Relaxed structures: Ni2ZrGe2

In Ni2ZrGe2, one Ge atom in 10 was replaced by Al, Si or Zn. All runs used one cell of 25 atoms, in which the atoms and the lattice relaxed.

Ni2ZrGe2 (I4/mmm), relaxed in HSE06:
{"group": "I4/mmm", "cell": {"a": 3.848, "c": 9.852}, "sites": [["Ge", "4e", 0, 0, 0.3774], ["Ni", "4d", 0, 0.5, 0.25], ["Zr", "2a", 0, 0, 0]]}

Al substituting for Ge in Ni2ZrGe2 (I4/mmm), 1 in 10, relaxed in r2SCAN:
{"group": "I4", "cell": {"a": 8.587, "c": 9.943}, "sites": [["Al", "2a", 0, 0, 0.1724], ["Ge", "2a", 0, 0, 0.4152], ["Ge", "8c", 0.1011, 0.3014, 0.9227], ["Ge", "8c", 0.1012, 0.2996, 0.6795], ["Ni", "4b", 0, 0.5, 0.0519], ["Ni", "8c", 0.098, 0.802, 0.5509], ["Ni", "8c", 0.1009, 0.7976, 0.0482], ["Zr", "2a", 0, 0, 0.8037], ["Zr", "8c", 0.1001, 0.3007, 0.3]]}

Al substituting for Ge in Ni2ZrGe2 (I4/mmm), 1 in 10, relaxed in PBEsol:
{"group": "I4", "cell": {"a": 8.529, "c": 9.935}, "sites": [["Al", "2a", 0, 0, 0.1733], ["Ge", "2a", 0, 0, 0.4146], ["Ge", "8c", 0.1012, 0.3015, 0.9221], ["Ge", "8c", 0.1016, 0.2996, 0.6801], ["Ni", "4b", 0, 0.5, 0.0521], ["Ni", "8c", 0.0977, 0.8019, 0.5509], ["Ni", "8c", 0.1008, 0.7977, 0.0478], ["Zr", "2a", 0, 0, 0.8027], ["Zr", "8c", 0.1003, 0.3015, 0.3005]]}

Al substituting for Ge in Ni2ZrGe2 (I4/mmm), 1 in 10, relaxed in HSE06:
{"group": "I4", "cell": {"a": 8.617, "c": 9.839}, "sites": [["Al", "2a", 0, 0, 0.1693], ["Ge", "2a", 0, 0, 0.4151], ["Ge", "8c", 0.101, 0.2994, 0.6785], ["Ge", "8c", 0.1011, 0.3012, 0.9243], ["Ni", "4b", 0, 0.5, 0.0522], ["Ni", "8c", 0.0979, 0.8023, 0.5506], ["Ni", "8c", 0.1012, 0.7971, 0.0483], ["Zr", "2a", 0, 0, 0.8027], ["Zr", "8c", 0.1002, 0.3016, 0.3004]]}

Si substituting for Ge in Ni2ZrGe2 (I4/mmm), 1 in 10, relaxed in r2SCAN:
{"group": "I4", "cell": {"a": 8.56, "c": 9.919}, "sites": [["Ge", "2a", 0, 0, 0.4158], ["Ge", "8c", 0.099, 0.2989, 0.9221], ["Ge", "8c", 0.0996, 0.2993, 0.6783], ["Ni", "4b", 0, 0.5, 0.0498], ["Ni", "8c", 0.0985, 0.8043, 0.0548], ["Ni", "8c", 0.0997, 0.8007, 0.5481], ["Si", "2a", 0, 0, 0.1771], ["Zr", "2a", 0, 0, 0.8017], ["Zr", "8c", 0.0991, 0.2977, 0.2981]]}

Si substituting for Ge in Ni2ZrGe2 (I4/mmm), 1 in 10, relaxed in PBEsol:
{"group": "I4", "cell": {"a": 8.5, "c": 9.912}, "sites": [["Ge", "2a", 0, 0, 0.415], ["Ge", "8c", 0.099, 0.2989, 0.9214], ["Ge", "8c", 0.0995, 0.2992, 0.679], ["Ni", "4b", 0, 0.5, 0.0499], ["Ni", "8c", 0.0987, 0.8038, 0.0547], ["Ni", "8c", 0.0996, 0.8009, 0.5481], ["Si", "2a", 0, 0, 0.1773], ["Zr", "2a", 0, 0, 0.8015], ["Zr", "8c", 0.0992, 0.2981, 0.2985]]}

Si substituting for Ge in Ni2ZrGe2 (I4/mmm), 1 in 10, relaxed in HSE06:
{"group": "I4", "cell": {"a": 8.586, "c": 9.82}, "sites": [["Ge", "2a", 0, 0, 0.4166], ["Ge", "8c", 0.099, 0.299, 0.9232], ["Ge", "8c", 0.0997, 0.2992, 0.6772], ["Ni", "4b", 0, 0.5, 0.05], ["Ni", "8c", 0.0986, 0.8044, 0.0548], ["Ni", "8c", 0.0997, 0.8007, 0.548], ["Si", "2a", 0, 0, 0.1754], ["Zr", "2a", 0, 0, 0.8019], ["Zr", "8c", 0.0992, 0.2981, 0.2983]]}

Zn substituting for Ge in Ni2ZrGe2 (I4/mmm), 1 in 10, relaxed in r2SCAN:
{"group": "I4", "cell": {"a": 8.572, "c": 9.955}, "sites": [["Ge", "2a", 0, 0, 0.4186], ["Ge", "8c", 0.1012, 0.3009, 0.9213], ["Ge", "8c", 0.1037, 0.3008, 0.6783], ["Ni", "4b", 0, 0.5, 0.0507], ["Ni", "8c", 0.0978, 0.8, 0.5513], ["Ni", "8c", 0.099, 0.8008, 0.0469], ["Zn", "2a", 0, 0, 0.1838], ["Zr", "2a", 0, 0, 0.8019], ["Zr", "8c", 0.1008, 0.3025, 0.3007]]}

Zn substituting for Ge in Ni2ZrGe2 (I4/mmm), 1 in 10, relaxed in PBEsol:
{"group": "I4", "cell": {"a": 8.509, "c": 9.954}, "sites": [["Ge", "2a", 0, 0, 0.4183], ["Ge", "8c", 0.1012, 0.301, 0.9204], ["Ge", "8c", 0.1042, 0.301, 0.6789], ["Ni", "4b", 0, 0.5, 0.0506], ["Ni", "8c", 0.0977, 0.7997, 0.5513], ["Ni", "8c", 0.0987, 0.8015, 0.0469], ["Zn", "2a", 0, 0, 0.1855], ["Zr", "2a", 0, 0, 0.8012], ["Zr", "8c", 0.1008, 0.3028, 0.3009]]}

Zn substituting for Ge in Ni2ZrGe2 (I4/mmm), 1 in 10, relaxed in HSE06:
{"group": "I4", "cell": {"a": 8.621, "c": 9.826}, "sites": [["Ge", "2a", 0, 0, 0.4198], ["Ge", "8c", 0.1011, 0.301, 0.923], ["Ge", "8c", 0.1036, 0.3004, 0.6772], ["Ni", "4b", 0, 0.5, 0.0513], ["Ni", "8c", 0.0977, 0.8, 0.5514], ["Ni", "8c", 0.1002, 0.7989, 0.0458], ["Zn", "2a", 0, 0, 0.1806], ["Zr", "2a", 0, 0, 0.8012], ["Zr", "8c", 0.101, 0.3036, 0.3015]]}
